Relaxed structures: CdCl2

One point defect at a time was put into a sheet of CdCl2: Cl vacancy; Cd vacancy. The perfect cell has 36 atoms. Its lattice was held, and the atoms relaxed.

A neutral Cl vacancy in a sheet of CdCl2, 36-atom cell, spin-polarized, relaxed in PBE (Quantum ESPRESSO):
35
Lattice="11.732 -6.7735 0 0 13.547 0 0 0 15.8807" pbc="T T F"
Cl 7.919 -4.526 6.518
Cl 9.835 -1.208 6.518
Cl 5.882 -1.138 6.464
Cl 1.916 -1.039 6.518
Cl 3.813 2.247 6.518
Cl 7.821 2.258 6.463
Cl 1.897 5.565 6.518
Cl 5.85 5.635 6.464
Cl 9.816 5.735 6.518
Cl 0 9.05 6.464
Cl 3.911 9.031 6.463
Cd 5.895 -3.398 7.892
Cd 3.924 -0.007 7.933
Cd 7.846 -0.019 7.892
Cd 5.837 3.375 7.892
Cd 9.781 3.418 7.892
Cd 0 6.788 7.933
Cd 3.886 6.754 7.892
Cd 7.808 6.766 7.933
Cd 1.951 10.191 7.892
Cd 9.869 -3.44 8.063
Cd 0 0.106 8.063
Cd 1.863 3.334 8.063
Cl 5.883 1.126 9.334
Cl 9.77 1.145 9.334
Cl 7.81 4.502 9.334
Cl 1.962 7.919 9.334
Cl 5.849 7.9 9.334
Cl 3.922 11.276 9.334
Cl 7.82 -2.257 9.359
Cl 3.912 4.516 9.359
Cl 0 11.288 9.359
Cl 2.016 1.094 9.511
Cl 0 4.585 9.511
Cl 9.716 7.867 9.511

A neutral Cd vacancy in a sheet of CdCl2, 36-atom cell, spin-polarized, relaxed in PBE (Quantum ESPRESSO):
35
Lattice="11.732 -6.7735 0 0 13.547 0 0 0 15.8807" pbc="T T F"
Cl 7.786 -4.495 6.493
Cl 2.076 -1.199 6.454
Cl 5.868 -1.111 6.504
Cl 9.76 -1.136 6.504
Cl 7.836 2.247 6.504
Cl 3.946 2.278 6.493
Cl 0 2.397 6.454
Cl 1.972 5.637 6.504
Cl 9.656 5.575 6.454
Cl 5.864 5.663 6.504
Cl 0 8.991 6.493
Cl 3.896 9.02 6.504
Cd 5.866 -3.387 7.94
Cd 9.803 -3.432 7.94
Cd 3.858 0 7.94
Cd 7.821 0 7.94
Cd 1.929 3.341 7.94
Cd 5.866 3.387 7.94
Cd 9.803 3.432 7.94
Cd 0 6.773 7.94
Cd 3.911 6.773 7.94
Cd 7.874 6.773 7.94
Cd 1.929 10.206 7.94
Cl 9.656 -5.575 9.427
Cl 3.946 -2.278 9.388
Cl 7.836 -2.247 9.376
Cl 5.868 1.111 9.376
Cl 9.76 1.136 9.376
Cl 2.076 1.199 9.427
Cl 3.896 4.527 9.376
Cl 7.786 4.495 9.388
Cl 0 4.556 9.388
Cl 1.972 7.91 9.376
Cl 5.864 7.884 9.376
Cl 0 11.15 9.427
